Relaxed structures: CuGaTe2

Superlattices of CuGaTe2 and CuAlTe2 were built with (110) interfaces. Each has n planes of Ga and then n of Al, and n was varied. Each stands free: its atoms and lattice relaxed, so the two kinds of layer share one in-plane lattice. The two pure crystals are given unstrained, in the same structure.

CuGaTe2 (I-42d), relaxed in HSE06 (VASP):
{"group": "I-42d", "cell": {"a": 6.061, "c": 12.033}, "sites": [["Cu", "4a", 0, 0, 0], ["Ga", "4b", 0, 0, 0.5], ["Te", "8d", 0.2432, 0.75, 0.125]]}

Cu2AlGaTe4 (I-4), 1 + 1 superlattice, relaxed in HSE06 (VASP):
{"group": "I-4", "cell": {"a": 6.065, "c": 12.011}, "sites": [["Al", "2c", 0, 0.5, 0.25], ["Cu", "2a", 0, 0, 0], ["Cu", "2d", 0, 0.5, 0.75], ["Ga", "2b", 0, 0, 0.5], ["Te", "8g", 0.2446, 0.7505, 0.8746]]}

Cu2AlGaTe4 (I-4), 1 + 1 superlattice, relaxed in PBEsol (GPAW):
{"group": "I-4", "cell": {"a": 5.994, "c": 11.951}, "sites": [["Al", "2c", 0, 0.5, 0.25], ["Cu", "2a", 0, 0, 0], ["Cu", "2d", 0, 0.5, 0.75], ["Ga", "2b", 0, 0, 0.5], ["Te", "8g", 0.2364, 0.7503, 0.8747]]}

Cu2AlGaTe4 (I-4), 1 + 1 superlattice, relaxed in r2SCAN (VASP):
{"group": "I-4", "cell": {"a": 6.039, "c": 12.012}, "sites": [["Al", "2c", 0, 0.5, 0.25], ["Cu", "2a", 0, 0, 0], ["Cu", "2d", 0, 0.5, 0.75], ["Ga", "2b", 0, 0, 0.5], ["Te", "8g", 0.2402, 0.7506, 0.8746]]}

Cu2AlGaTe4 (Pc), 2 + 2 superlattice, relaxed in PBEsol (GPAW):
{"group": "Pc", "cell": {"a": 7.322, "b": 8.482, "c": 7.323, "beta": 109.25}, "sites": [["Al", "2a", 0.0004, 0.1253, 0.0006], ["Cu", "2a", 0.0005, 0.3752, 0.4994], ["Cu", "2a", 0.4995, 0.125, 0.5006], ["Ga", "2a", 0.4996, 0.3756, 0.9993], ["Te", "2a", 0.3673, 0.3676, 0.6173], ["Te", "2a", 0.3817, 0.1186, 0.1324], ["Te", "2a", 0.8691, 0.1311, 0.6192], ["Te", "2a", 0.8819, 0.3818, 0.1313]]}

Cu2AlGaTe4 (Pc), 2 + 2 superlattice, relaxed in r2SCAN (VASP):
{"group": "Pc", "cell": {"a": 7.365, "b": 8.545, "c": 7.366, "beta": 109.13}, "sites": [["Al", "2a", 0.0002, 0.1253, 0.0006], ["Cu", "2a", 0.0009, 0.3752, 0.4992], ["Cu", "2a", 0.4992, 0.1252, 0.5005], ["Ga", "2a", 0.4997, 0.3753, 0.9995], ["Te", "2a", 0.3693, 0.3694, 0.6192], ["Te", "2a", 0.3793, 0.1202, 0.1305], ["Te", "2a", 0.8711, 0.1291, 0.6213], ["Te", "2a", 0.8803, 0.3799, 0.1292]]}

CuAlTe2 (I-42d), relaxed in HSE06 (VASP):
{"group": "I-42d", "cell": {"a": 6.066, "c": 12.004}, "sites": [["Al", "4b", 0, 0, 0.5], ["Cu", "4a", 0, 0, 0], ["Te", "8d", 0.2461, 0.75, 0.125]]}
